Crystal record: KLaIn2Cl6 (R3)

The starting structure is a calculated one from the Alexandria database (agm004963620).

VASP relaxed the cell in PBEsol, with PBE PAW potentials (Cl, K_sv, In_d, La), a 450 eV cutoff, Gaussian smearing of 0.02 eV, at least 30 steps in each loop of a response to a field. A copy was also relaxed with the hybrid HSE06 (VASP) and the machine-learned potential MACE-MPA-0.

Computing times, on virtual CPUs of a shared Intel Xeon server
Method | k-points | One run
PBEsol (VASP) | 4×4×4 | not given
r2SCAN (VASP) | 4×4×4 | not given
TASK (GPAW) | 4×4×4 | 11 min on 2 CPUs
B3PW91 (VASP) | 2×2×2 | not given
HSE06 (VASP) | 2×2×2 | not given
MACE-MPA-0 | n/a | under 1 s on 1 CPU
One run is the wall time to compute the 10-atom cell from scratch, at fixed geometry with those k-points, plus any analysis of its bands, orbitals and charges, which differs between methods. Semilocal runs correct the energies, forces and stresses of B3PW91 (VASP) and HSE06 (VASP) for a coarse k-mesh, and a single run's time leaves them out.

The HSE06 k-mesh is coarse, which can put its gap about 0.05 eV off.

The crystal is trigonal (R3). Its primitive cell in extended XYZ format, in Å:
10
Lattice="3.8915 2.2468 6.4319 -3.8915 2.2468 6.4319 0 -4.4936 6.4319" pbc="T T T"
Cl -0.82 -2.283 8.449
Cl -1.568 1.852 8.449
Cl 2.387 0.432 8.449
Cl 1.109 -1.773 11.6
Cl -2.09 -0.074 11.6
Cl 0.981 1.847 11.6
K 0 0 19.228
In 0 0 13.812
In 0 0 4.057
La 0 0 9.754

At 0 K, PBEsol finds no imaginary vibration at the zone centre.

Band gap (eV): PBEsol gives 3.28, HSE06 gives 4.58
Formation energy (eV/atom): PBEsol gives −1.671, HSE06 gives −1.793, MACE-MPA-0 gives −1.813
Volume per atom (Å³): PBEsol gives 33.74, HSE06 gives 36.17, MACE-MPA-0 gives 36.83
Bulk modulus (GPa): PBEsol gives 13, MACE-MPA-0 gives 12
Harmonic-mean electron mass (m_e): HSE06 gives 0.978

In PBEsol the gap is indirect; the valence edge is mainly In s and Cl p; the conduction edge is mainly La f.